Relaxed structures: CsKH2

In CsKH2, one Cs atom in 7 was replaced by Sr or Ba. All runs used one cell of 28 atoms, in which the atoms and the lattice relaxed.

Sr substituting for Cs in CsKH2 (R-3m), 1 in 7, spin-polarized, relaxed in PBEsol (VASP):
{"group": "R-3", "cell": {"a": 11.029, "c": 20.4}, "sites": [["Cs", "18f", 0.0461, 0.2359, 0.1647], ["H", "6c", 0, 0, 0.2617], ["H", "18f", 0.0427, 0.1988, 0.4241], ["H", "18f", 0.0503, 0.2451, 0.9297], ["K", "3a", 0, 0, 0], ["K", "18f", 0.0538, 0.2344, 0.6625], ["Sr", "3b", 0, 0, 0.5]]}

Ba substituting for Cs in CsKH2 (R-3m), 1 in 7, spin-polarized, relaxed in PBEsol (VASP):
{"group": "R-3", "cell": {"a": 11.015, "c": 20.564}, "sites": [["Ba", "3a", 0, 0, 0], ["Cs", "18f", 0.0466, 0.8121, 0.6652], ["H", "6c", 0, 0, 0.2389], ["H", "18f", 0.0434, 0.8313, 0.9173], ["H", "18f", 0.0512, 0.8073, 0.4282], ["K", "3b", 0, 0, 0.5], ["K", "18f", 0.0484, 0.8109, 0.1659]]}
